Relaxed structures: Mg5AgSn4

Films of Mg5AgSn4 with (110) faces were cut to different thicknesses. Each has the bulk's composition, and bare surfaces. Indices refer to the conventional cell of the ordered crystal (P4/mmm). The in-plane lattice was held at the bulk's, and all atoms relaxed.

Mg5AgSn4 (P4/mmm), relaxed in PBEsol:
{"group": "P4/mmm", "cell": {"a": 3.323, "c": 20.077}, "sites": [["Ag", "1d", 0.5, 0.5, 0.5], ["Mg", "1a", 0, 0, 0], ["Mg", "2g", 0, 0, 0.2097], ["Mg", "2g", 0, 0, 0.4194], ["Sn", "2h", 0.5, 0.5, 0.1047], ["Sn", "2h", 0.5, 0.5, 0.3135]]}

The (110) surface of Mg5AgSn4 (P4/mmm), 4.7 Å film, relaxed in r2SCAN:
20
Lattice="19.9021 0 0 0 4.7477 0 0 0 15.3497" pbc="T T F"
Sn 6.54 0 6.15
Sn 13.362 0 6.15
Mg 8.251 2.374 6.421
Mg 11.651 2.374 6.421
Sn 2.364 0 6.611
Sn 17.538 0 6.611
Mg 4.775 2.374 6.601
Mg 15.127 2.374 6.601
Ag 9.951 0 6.739
Mg 0 2.374 6.745
Mg 0 0 8.604
Ag 9.951 2.374 8.611
Mg 4.775 0 8.749
Mg 15.127 0 8.749
Sn 2.364 2.374 8.739
Sn 17.538 2.374 8.739
Mg 8.251 0 8.929
Mg 11.651 0 8.929
Sn 6.54 2.374 9.2
Sn 13.362 2.374 9.2

The (110) surface of Mg5AgSn4 (P4/mmm), 4.7 Å film, relaxed in PBEsol:
20
Lattice="20.0771 0 0 0 4.6995 0 0 0 15.3497" pbc="T T F"
Sn 6.537 0 6.21
Sn 13.54 0 6.21
Mg 8.303 2.35 6.399
Mg 11.774 2.35 6.399
Sn 2.386 0 6.605
Sn 17.691 0 6.605
Mg 4.735 2.35 6.56
Mg 15.342 2.35 6.56
Mg 0 2.35 6.72
Ag 10.039 0 6.793
Mg 0 0 8.629
Ag 10.039 2.35 8.557
Sn 2.386 2.35 8.745
Sn 17.691 2.35 8.745
Mg 4.735 0 8.79
Mg 15.342 0 8.79
Mg 8.303 0 8.95
Mg 11.774 0 8.95
Sn 6.537 2.35 9.14
Sn 13.54 2.35 9.14

The (110) surface of Mg5AgSn4 (P4/mmm), 7.0 Å film, relaxed in r2SCAN:
30
Lattice="19.9021 0 0 0 4.7477 0 0 0 17.6993" pbc="T T F"
Sn 6.359 0 6.334
Sn 13.543 0 6.334
Mg 8.305 2.374 6.445
Mg 11.597 2.374 6.445
Sn 2.137 0 6.467
Sn 17.766 0 6.467
Mg 0 2.374 6.525
Mg 4.238 2.374 6.502
Mg 15.664 2.374 6.502
Ag 9.951 0 6.72
Mg 0 0 8.85
Mg 4.252 0 8.85
Mg 8.203 0 8.85
Mg 11.699 0 8.85
Mg 15.65 0 8.85
Sn 2.128 2.374 8.85
Sn 6.302 2.374 8.85
Ag 9.951 2.374 8.85
Sn 13.6 2.374 8.85
Sn 17.775 2.374 8.85
Ag 9.951 0 10.98
Sn 2.137 0 11.233
Sn 17.766 0 11.233
Mg 0 2.374 11.174
Mg 4.238 2.374 11.197
Mg 15.664 2.374 11.197
Mg 8.305 2.374 11.255
Mg 11.597 2.374 11.255
Sn 6.359 0 11.366
Sn 13.543 0 11.366

The (110) surface of Mg5AgSn4 (P4/mmm), 7.0 Å film, relaxed in PBEsol:
30
Lattice="20.0771 0 0 0 4.6995 0 0 0 17.6993" pbc="T T F"
Sn 6.361 0 6.372
Sn 13.716 0 6.372
Sn 2.146 0 6.492
Sn 17.931 0 6.492
Mg 0 2.35 6.515
Mg 4.236 2.35 6.485
Mg 8.389 2.35 6.481
Mg 11.688 2.35 6.481
Mg 15.841 2.35 6.485
Ag 10.039 0 6.789
Mg 0 0 8.85
Mg 4.258 0 8.85
Mg 8.247 0 8.85
Mg 11.83 0 8.85
Mg 15.82 0 8.85
Sn 2.132 2.35 8.85
Sn 6.305 2.35 8.85
Ag 10.039 2.35 8.85
Sn 13.772 2.35 8.85
Sn 17.945 2.35 8.85
Ag 10.039 0 10.91
Sn 2.146 0 11.207
Sn 17.931 0 11.207
Mg 0 2.35 11.184
Mg 4.236 2.35 11.214
Mg 8.389 2.35 11.218
Mg 11.688 2.35 11.218
Mg 15.841 2.35 11.214
Sn 6.361 0 11.327
Sn 13.716 0 11.327

The (110) surface of Mg5AgSn4 (P4/mmm), 9.4 Å film, relaxed in r2SCAN:
40
Lattice="19.9021 0 0 0 4.7477 0 0 0 20.049" pbc="T T F"
Sn 6.374 0 6.415
Sn 13.528 0 6.415
Mg 8.327 2.374 6.435
Mg 11.576 2.374 6.435
Mg 4.347 2.374 6.483
Mg 15.555 2.374 6.483
Sn 2.133 0 6.601
Sn 17.769 0 6.601
Mg 0 2.374 6.612
Ag 9.951 0 6.67
Mg 4.287 0 8.833
Mg 15.615 0 8.833
Sn 2.204 2.374 8.779
Sn 6.327 2.374 8.819
Ag 9.951 2.374 8.824
Sn 13.575 2.374 8.819
Sn 17.698 2.374 8.779
Mg 0 0 8.899
Mg 8.3 0 8.868
Mg 11.602 0 8.868
Mg 0 2.374 11.15
Sn 6.327 0 11.23
Ag 9.951 0 11.225
Sn 13.575 0 11.23
Mg 4.287 2.374 11.216
Mg 8.3 2.374 11.181
Mg 11.602 2.374 11.181
Mg 15.615 2.374 11.216
Sn 2.204 0 11.27
Sn 17.698 0 11.27
Mg 0 0 13.437
Sn 2.133 2.374 13.448
Ag 9.951 2.374 13.379
Sn 17.769 2.374 13.448
Mg 4.347 0 13.566
Mg 8.327 0 13.614
Mg 11.576 0 13.614
Mg 15.555 0 13.566
Sn 6.374 2.374 13.634
Sn 13.528 2.374 13.634

The (110) surface of Mg5AgSn4 (P4/mmm), 9.4 Å film, relaxed in PBEsol:
40
Lattice="20.0771 0 0 0 4.6995 0 0 0 20.049" pbc="T T F"
Mg 4.268 2.35 6.448
Mg 15.809 2.35 6.448
Sn 6.382 0 6.488
Sn 13.695 0 6.488
Mg 8.414 2.35 6.465
Mg 11.663 2.35 6.465
Sn 2.133 0 6.609
Sn 17.945 0 6.609
Mg 0 2.35 6.565
Ag 10.039 0 6.75
Mg 4.268 0 8.848
Mg 15.809 0 8.848
Sn 2.179 2.35 8.804
Sn 6.332 2.35 8.784
Ag 10.039 2.35 8.845
Sn 13.745 2.35 8.784
Sn 17.898 2.35 8.804
Mg 0 0 8.893
Mg 8.346 0 8.903
Mg 11.731 0 8.903
Mg 8.346 2.35 11.146
Mg 11.731 2.35 11.146
Sn 2.179 0 11.245
Ag 10.039 0 11.204
Sn 17.898 0 11.245
Mg 0 2.35 11.156
Mg 4.268 2.35 11.201
Mg 15.809 2.35 11.201
Sn 6.332 0 11.265
Sn 13.745 0 11.265
Ag 10.039 2.35 13.299
Sn 2.133 2.35 13.44
Sn 17.945 2.35 13.44
Mg 0 0 13.484
Mg 4.268 0 13.601
Mg 8.414 0 13.584
Mg 11.663 0 13.584
Mg 15.809 0 13.601
Sn 6.382 2.35 13.561
Sn 13.695 2.35 13.561
